Hexagonal Eu2ZnAs2 from first principles

The starting structure is that of Tb2NiAs2 (P63mc), with Tb replaced by Eu, and Ni replaced by Zn.

VASP relaxed the atoms and the lattice in PBE+U, with PBE PAW potentials (Zn, As, Eu), a 520 eV cutoff, Gaussian smearing of 0.1 eV, U = 6 eV on Eu f and 7×7×2 k-points along the computed cell's own vectors. The spins are collinear and spin–orbit coupling is left out, so no moment has an orbital part. An atom's moment is the part within a sphere round it, so the atoms' moments needn't add up to the cell's. In a test, a search of spin orders like the one below ended with antiparallel spins for three in four known antiferromagnets, and with parallel ones for seven in eight ferromagnets.

Computing times, on virtual CPUs of a shared Intel Xeon server
Method | k-points | Work | Runs | Total CPU time
PBE+U (VASP) | 7×7×2 | 1 cell of 10 atoms, relaxed | 10 | 59 h
A total includes any relaxation, mostly from another method's geometry, and further runs for band edges, spin states, other properties or references, whose cells and meshes can differ.

The relaxed crystal lies within 0.1 Å of the higher symmetry P63/mmc. In a test of crystals so near a higher symmetry, about one in twenty had stopped over 1 meV per atom short of its minimum. The PBE+U formation energy is against the pure elements, each relaxed by the same method, and has no fitted corrections. In a test on known compounds, such values lay typically 0.05 eV per atom from measured enthalpies, and over 0.18 in one case of ten. It doesn't show whether the crystal is stable against other compounds.

The crystal is hexagonal, P63mc (No. 186), with a = 4.389 Å, c = 16.111 Å. These and the sites are of the conventional cell, and the computed one has 10 atoms.

Element | Site | Position | Spin moment in PBE+U (μB)
Zn | 2a | 0, 0, 0.4861 | 0.01
As | 2b | 1/3, 2/3, 0.4872 | −0.03
As | 2a | 0, 0, 0.2371 | −0.08
Eu | 2b | 1/3, 2/3, 0.1353 | 6.71
Eu | 2b | 2/3, 1/3, 0.3386 | 6.71

Property | Method and value
Net spin moment of the 10-atom cell | PBE+U gives 27.92 μB
Formation energy | PBE+U gives −0.918 eV/atom
Volume | PBE+U gives 26.87 Å³ per atom

In PBE+U the state given has parallel spins, and no gap or one of under 0.1 eV. Its spins started with sizes of 7 μB on Eu. The crystal was first relaxed from a start with parallel spins, and two other patterns of signs were then tried at that geometry. The first state is the one given. The nearest other had antiparallel spins that cancel, and lay within 1 meV per atom of Eu of it, above or below. So small a difference leaves the true order open. The relaxation kept the symmetry of the atoms and their starting spins. Any distortions of under 0.02 Å were then averaged out.